Sn2Ge2STe3 (R3m)

The starting structure is that of GeTe (Fm-3m), with 1/2 of the Ge replaced by Sn and 1/4 of the Te replaced by S in one ordered arrangement.

Our DFT code relaxed the cell in r2SCAN, with our DFT code's soft PAW datasets, plane waves to 500 eV, Gaussian smearing of 0.02 eV. That geometry also served for the hybrid HSE06 (our DFT code).

Computing times, on virtual CPUs of a shared AMD EPYC server
Method | k-points | One run
r2SCAN (our DFT code) | 7×7×7 | 97 s on 1 CPU
LAK (VASP) | 7×7×7 | not given
TASK (VASP) | 7×7×7 | not given
HSE06 (our DFT code) | 4×4×4 | 63 s on 2 CPUs
PBE0 (our DFT code) | 4×4×4 | 76 s on 2 CPUs
One run is the wall time to compute the 8-atom cell from scratch, at fixed geometry with those k-points, plus any analysis of its bands, orbitals and charges, which differs between methods.

Spin-orbit coupling is left out of the properties listed below, though the crystal holds Te. The formation energy's elemental references include the S8 molecule. For the thermal conductivity, force constants were fitted to randomly displaced supercells, with k-meshes of their own, for the phonons' Boltzmann equation with three-phonon, four-phonon and isotope scattering. The crystal is perfect, ordered and at its 0 K volume, and conduction and scattering by electrons are left out. With r2SCAN or PBEsol, half of about 90 measured crystals came within a fifth and nine in ten within a factor of 2, not counting the softest and most anharmonic, for which no value is given. Heat that tunnels between modes is added, by Wigner's formula. A random alloy can conduct several times less than an ordered one, and tens of times less if its masses differ widely. A learned potential lacks long-range dipole forces, and is typically 10 to 25% from DFT.

The crystal is trigonal (R3m). Its primitive cell in extended XYZ format, in Å:
8
Lattice="2.1163 -3.6655 0 2.1163 3.6655 0 -2.1163 1.2218 14.7921" pbc="T T T"
S 2.116 -1.222 1.909
Ge 2.116 1.222 14.722
Ge 0 0 11.096
Sn 2.116 -1.222 7.23
Sn 2.116 1.222 3.142
Te 0 2.444 13.275
Te 2.116 1.222 9.656
Te 0 0 5.534

Property | Method and value
Band gap (eV) | r2SCAN gives 0.48, HSE06 gives 0.59
Formation energy (eV/atom) | r2SCAN gives −0.165
Volume per atom (Å³) | r2SCAN gives 28.69
Mean lattice thermal conductivity at 300 K (W/(m K)) | r2SCAN gives 1.06

In r2SCAN the conduction edge is mainly Sn p and Ge p. PBE0 typically makes a semiconductor's gap 0.5 eV too wide. The hybrid PBE0 in our DFT code disagrees on the band gap, giving 1.05 eV. LDA in the program VASP disagrees on the volume per atom, giving 26.17 Å³.

The polar vibrations of monochalcogenides of Ge, Sn or Pb are sensitive to the pseudopotential, the basis and, with a narrow gap or none, the k-mesh. Under one functional, two programs can differ on them by tens of cm⁻¹, and even on whether the cell is stable, so a difference between methods needn't come from the functional. At 0 K, r2SCAN finds no imaginary vibration at the zone centre.